KLaMoO4 (I4mm)

The starting structure is that of Sr2RuO4 (I4/mmm), with Sr replaced by equal parts of K and La and Ru replaced by Mo in one ordered arrangement.

PBE: plane-wave DFT (VASP), gave the structure
MACE-MPA-0: machine-learned potential, relaxed for itself

Computing times, on virtual CPUs of a shared server
Method | k-points | One run
PBE (VASP) | 9×9×9 | 2.5 min on 4 CPUs
rSCAN (VASP) | 9×9×9 | 4.6 min on 12 CPUs
MACE-MPA-0 | n/a | under 1 s on 1 CPU
One run is the wall time to compute the 7-atom cell from scratch, at fixed geometry with those k-points, plus any analysis of its bands, orbitals and charges, which differs between methods.

A machine-learned potential finds that this structure, once disturbed, distorts and gains at least 22 meV per atom. The density of states is a broadened average over interpolated bands, and can be 20% or more from the value at the Fermi level itself. PBE often misses the gap of magnetic compounds like this one. The spins were started parallel, and another order may lie lower.

data_KLaMoO4
_symmetry_space_group_name_H-M 'I4mm'
_symmetry_Int_Tables_number 107
_cell_length_a 3.992
_cell_length_b 3.992
_cell_length_c 12.604
_cell_angle_alpha 90
_cell_angle_beta 90
_cell_angle_gamma 90
loop_
_atom_site_label
_atom_site_fract_x
_atom_site_fract_y
_atom_site_fract_z
O1 0 0 0.1693
O2 0 0 0.8425
O3 0 0.5 0.4929
K1 0 0 0.6458
Mo1 0 0 0.0053
La1 0 0 0.3513

Formation energy (eV/atom): PBE gives −2.348
Spin moment per atom (μB): PBE gives 0.21
Volume per atom (Å³): PBE gives 14.35, MACE-MPA-0 gives 14.83
Density of states at E_F (states/eV per atom): PBE gives 0.30

It has no band gap in PBE, and the states at the Fermi level are mainly Mo d.

At 0 K, MACE-MPA-0 finds it unstable, with imaginary vibration at the zone centre (down to 69i cm⁻¹).